Relaxed structures: GeSi3

In GeSi3, one Ge atom in 8 was replaced by Ga, As or In. All runs used one cell of 32 atoms, in which the atoms and the lattice relaxed.

Ga substituting for Ge in GeSi3 (P-4m2), 1 in 8, relaxed in PBEsol (GPAW) (doubtful):
{"group": "I-42m", "cell": {"a": 10.994, "c": 11.01}, "sites": [["Ga", "2a", 0, 0, 0], ["Ge", "2b", 0, 0, 0.5], ["Ge", "4c", 0, 0.5, 0], ["Ge", "8i", 0.2499, 0.2499, 0.001], ["Si", "8i", 0.1247, 0.1247, 0.6281], ["Si", "8i", 0.1248, 0.1248, 0.1283], ["Si", "16j", 0.0011, 0.2502, 0.2504], ["Si", "16j", 0.1245, 0.3745, 0.8726]]}

In substituting for Ge in GeSi3 (P-4m2), 1 in 8, relaxed in PBEsol (GPAW):
{"group": "I-42m", "cell": {"a": 11.034, "c": 11.057}, "sites": [["Ge", "2b", 0, 0, 0.5], ["Ge", "4c", 0, 0.5, 0], ["Ge", "8i", 0.2486, 0.2486, 0.5006], ["In", "2a", 0, 0, 0], ["Si", "8i", 0.1239, 0.1239, 0.628], ["Si", "8i", 0.1307, 0.1307, 0.1344], ["Si", "16j", 0.001, 0.2518, 0.2521], ["Si", "16j", 0.1235, 0.3746, 0.8735]]}
